Na4CuFeF8 (I4/mcm)

The starting structure is that of K2CuF4 (I4/mcm), with the Cu on one of its sites replaced by Fe, and K replaced by Na.

VASP relaxed the atoms and the lattice in PBE+U, with PBE PAW potentials (F, Na_pv, Fe_pv, Cu), a 520 eV cutoff, Gaussian smearing of 0.05 eV, U = 5.3 eV on Fe d and 4×4×4 k-points along the computed cell's own vectors. r2SCAN was run once at that geometry, with no U, from the same starting spins. The spins are collinear and spin–orbit coupling is left out, so no moment has an orbital part. An atom's moment is the part within a sphere round it, so the atoms' moments needn't add up to the cell's. In a test, such moments on V to Ni lay typically 0.2 to 0.4 μB from measured ordered moments. In a test, a search of spin orders like the one below ended with antiparallel spins for three in four known antiferromagnets, and with parallel ones for seven in eight ferromagnets.

Computing times, on virtual CPUs of a shared server
Method | k-points | Work | Runs | Total CPU time
PBE+U (VASP) | 4×4×4 | 1 cell of 28 atoms, relaxed | 5 | 23 h
r2SCAN (VASP) | 4×4×4 | 1 cell of 28 atoms, fixed geometry | 1 | 3.7 h
A total includes any relaxation, mostly from another method's geometry, and further runs for band edges, spin states, other properties or references, whose cells and meshes can differ.

A machine-learned potential finds that the relaxed structure, once disturbed, distorts and gains about 48 meV per atom or more. In a metal, r2SCAN tends to overstate moments. The PBE+U formation energy is against the pure elements, each relaxed by the same method but with no U on Fe. It includes the fitted corrections of Wang et al. (2021) that the Materials Project uses: −0.462 eV for each F and −2.256 eV for each Fe. In a test on known compounds, such values lay typically 0.05 eV per atom from measured enthalpies, and over 0.18 in one case of ten. It doesn't show whether the crystal is stable against other compounds.

The crystal is tetragonal (I4/mcm). Its 28-atom cell in POSCAR format:
Na4CuFeF8
1.0
0 -5.8234 0
-5.8234 0 0
2.9117 -2.9117 -11.6256
F Na Fe Cu
16 8 2 2
Direct
0.1633 0.8367 0.6735
0.5 0.5 0.5
0.0841 0.4159 0.8317
0 0.5 0.5
0.2392 0.2608 0
0.8367 0.1633 0.3265
0.5841 0.9159 0.8317
0.9159 0.5841 0.1683
0.3367 0.6633 0.3265
0.5 0 0.5
0.7608 0.7392 0
0.4159 0.0841 0.1683
0.2608 0.7608 0
0.6633 0.3367 0.6735
0.7392 0.2392 0
0 0 0.5
0.4314 0.5686 0.1372
0.5686 0.4314 0.8628
0.9314 0.0686 0.1372
0.0686 0.9314 0.8628
0.3221 0.1779 0.3558
0.6779 0.8221 0.6442
0.1779 0.3221 0.6442
0.8221 0.6779 0.3558
0.75 0.25 0.5
0.25 0.75 0.5
0.5 0 0
0 0.5 0

Spin moments in μB, in the same order of atoms:
PBE+U: 0.03 0.04 0.06 0.04 0.07 0.03 0.06 0.06 0.03 0.04 0.07 0.06 0.07 0.03 0.07 0.04 0.00 0.00 0.00 0.00 0.00 0.00 0.00 0.00 3.80 3.80 0.71 0.71
r2SCAN: 0.06 0.06 0.05 0.06 0.05 0.06 0.05 0.05 0.06 0.06 0.05 0.05 0.05 0.06 0.05 0.06 0.00 0.00 0.00 0.00 0.00 0.00 0.00 0.00 3.78 3.78 0.70 0.70

Property | Method and value
Net spin moment of the 28-atom cell | PBE+U gives 10.00 μB, r2SCAN gives 10.00 μB
Formation energy | PBE+U gives −2.598 eV/atom
Volume | PBE+U gives 14.08 Å³ per atom

In PBE+U the state given has parallel spins, and no gap or one of under 0.1 eV. Its spins started with sizes of 5 μB on Fe and 1 μB on Cu. The crystal was first relaxed from a start with parallel spins, and two other patterns of signs were then tried at that geometry. The first state is the one given. The nearest other had antiparallel spins that don't cancel, with a net moment of 6.10 μB for this cell, and lay within 1 meV per atom of Cu or Fe of it, above or below. So small a difference leaves the true order open. The relaxation kept the symmetry of the atoms and their starting spins. Any distortions of under 0.02 Å were then averaged out.